Relaxed structures: PtSn

In PtSn, one Pt atom in 16 was replaced by Fe or Ir. All runs used one cell of 32 atoms, in which the atoms and the lattice relaxed.

Fe substituting for Pt in PtSn (P63/mmc), 1 in 16, spin-polarized, relaxed in r2SCAN:
{"group": "P-3m1", "cell": {"a": 8.275, "c": 10.915}, "sites": [["Fe", "1a", 0, 0, 0], ["Pt", "1b", 0, 0, 0.5], ["Pt", "2c", 0, 0, 0.2413], ["Pt", "3e", 0, 0.5, 0], ["Pt", "3f", 0, 0.5, 0.5], ["Pt", "6i", 0.0021, 0.501, 0.2505], ["Sn", "2d", "1/3", "2/3", 0.3752], ["Sn", "2d", "1/3", "2/3", 0.8734], ["Sn", "6i", 0.1654, 0.3307, 0.626], ["Sn", "6i", 0.1668, 0.3336, 0.123]]}

Fe substituting for Pt in PtSn (P63/mmc), 1 in 16, spin-polarized, relaxed in PBEsol:
{"group": "P-3m1", "cell": {"a": 8.229, "c": 10.848}, "sites": [["Fe", "1a", 0, 0, 0], ["Pt", "1b", 0, 0, 0.5], ["Pt", "2c", 0, 0, 0.2429], ["Pt", "3e", 0, 0.5, 0], ["Pt", "3f", 0, 0.5, 0.5], ["Pt", "6i", 0.0034, 0.5017, 0.2498], ["Sn", "2d", "1/3", "2/3", 0.3744], ["Sn", "2d", "1/3", "2/3", 0.8731], ["Sn", "6i", 0.1641, 0.3281, 0.1199], ["Sn", "6i", 0.1657, 0.3313, 0.6265]]}

Fe substituting for Pt in PtSn (P63/mmc), 1 in 16, spin-polarized, relaxed in HSE06:
{"group": "P-3m1", "cell": {"a": 8.251, "c": 10.922}, "sites": [["Fe", "1a", 0, 0, 0], ["Pt", "1b", 0, 0, 0.5], ["Pt", "2c", 0, 0, 0.242], ["Pt", "3e", 0, 0.5, 0], ["Pt", "3f", 0, 0.5, 0.5], ["Pt", "6i", 0.0017, 0.5009, 0.2507], ["Sn", "2d", "1/3", "2/3", 0.3754], ["Sn", "2d", "1/3", "2/3", 0.8735], ["Sn", "6i", 0.1652, 0.3305, 0.6259], ["Sn", "6i", 0.1674, 0.3349, 0.1241]]}

Ir substituting for Pt in PtSn (P63/mmc), 1 in 16, relaxed in r2SCAN:
{"group": "P-3m1", "cell": {"a": 8.254, "c": 10.971}, "sites": [["Ir", "1a", 0, 0, 0], ["Pt", "1b", 0, 0, 0.5], ["Pt", "2c", 0, 0, 0.2512], ["Pt", "3e", 0, 0.5, 0], ["Pt", "3f", 0, 0.5, 0.5], ["Pt", "6i", 0.0012, 0.5006, 0.2496], ["Sn", "2d", "1/3", "2/3", 0.3744], ["Sn", "2d", "1/3", "2/3", 0.875], ["Sn", "6i", 0.1645, 0.3289, 0.1228], ["Sn", "6i", 0.1668, 0.3336, 0.6255]]}

Ir substituting for Pt in PtSn (P63/mmc), 1 in 16, relaxed in PBEsol:
{"group": "P-3m1", "cell": {"a": 8.228, "c": 10.902}, "sites": [["Ir", "1a", 0, 0, 0], ["Pt", "1b", 0, 0, 0.5], ["Pt", "2c", 0, 0, 0.2511], ["Pt", "3e", 0, 0.5, 0], ["Pt", "3f", 0, 0.5, 0.5], ["Pt", "6i", 0.0013, 0.5006, 0.2496], ["Sn", "2d", "1/3", "2/3", 0.3746], ["Sn", "2d", "1/3", "2/3", 0.8749], ["Sn", "6i", 0.1646, 0.3292, 0.1229], ["Sn", "6i", 0.1668, 0.3336, 0.6254]]}

Ir substituting for Pt in PtSn (P63/mmc), 1 in 16, relaxed in HSE06:
{"group": "P-3m1", "cell": {"a": 8.23, "c": 10.956}, "sites": [["Ir", "1a", 0, 0, 0], ["Pt", "1b", 0, 0, 0.5], ["Pt", "2c", 0, 0, 0.2514], ["Pt", "3e", 0, 0.5, 0], ["Pt", "3f", 0, 0.5, 0.5], ["Pt", "6i", 0.0013, 0.5007, 0.2496], ["Sn", "2d", "1/3", "2/3", 0.3744], ["Sn", "2d", "1/3", "2/3", 0.875], ["Sn", "6i", 0.1643, 0.3285, 0.1226], ["Sn", "6i", 0.1669, 0.3337, 0.6255]]}
